Computed properties of FeCo2Si2 (Pmma)

FeCo2Si2 was derived from FeCo2Ge2 (Pmma) by replacing Ge by Si.

The geometry is from PBEsol (Quantum ESPRESSO, 40 Ry cutoff) under symmetry constraints. Single-point runs followed with r2SCAN (GPAW) and OFR2 (VASP). Values from the machine-learned potential MACE-MPA-0 follow a separate relaxation.

Computing times, on virtual CPUs of a shared Intel Xeon server
Method | k-points | One run
PBEsol (Quantum ESPRESSO) | 6×8×5 | 3.9 min on 8 CPUs
r2SCAN (GPAW) | 6×8×5 | not given
OFR2 (VASP) | 6×8×5 | not given
MACE-MPA-0 | n/a | under 1 s on 1 CPU
PBEsol+DMFT (w2dynamics) | 10×8×6 | not given
One run is the wall time to compute the 10-atom cell from scratch, at fixed geometry with those k-points, plus any analysis of its bands, orbitals and charges, which differs between methods. DMFT's k-points and times are for primitive cells, which can have fewer atoms, and one run covers its bands and all the iterations of its loop.

OFR2 is an orbital-free form of r2SCAN, made for metals, which takes the density's Laplacian in place of the kinetic energy density. The density of states is a broadened average over interpolated bands, and can be 20% or more from the value at the Fermi level itself. The spins were started parallel, and another order may lie lower.

Method | Formation energy (eV/atom) | Spin moment per atom (μB) | Volume per atom (Å³) | Density of states within 0.4 eV of E_F (states/eV per atom)
PBEsol | −0.450 | 0.44 | 11.38 | 0.77
MACE-MPA-0 | −0.359 | n/a | 11.84 | n/a
r2SCAN | n/a | 0.57 | n/a | 0.59
OFR2 | n/a | 0.45 | n/a | 0.68

It has no band gap in PBEsol, and the states at the Fermi level are mainly Co d and Fe d. Dynamical mean-field theory (PBEsol+DMFT in w2dynamics; U = 7.3 eV and J = 0.88 eV on Co d; U = 6.6 eV and J = 0.82 eV on Fe d) describes the paramagnet at 600 K. Such results depend on U and J. The paramagnet is a bad metal, in which d electrons of Fe scatter too strongly to form quasiparticles, so it has no mass enhancement. It has unscreened d moments of up to 1.7 μB.

At 0 K, MACE-MPA-0 finds almost no stiffness against one strain.

The crystal is orthorhombic (Pmma). Its primitive cell in extended XYZ format, in Å:
10
Lattice="4.7979 0 0 0 3.6685 0 0 0 6.4678" pbc="T T T"
Fe 2.399 0 0
Fe 0 0 0
Co 2.399 1.834 3.234
Co 0 1.834 3.234
Co 3.598 1.834 1.104
Co 1.199 1.834 5.364
Si 3.598 0 2.465
Si 1.199 0 4.003
Si 3.598 1.834 5.229
Si 1.199 1.834 1.239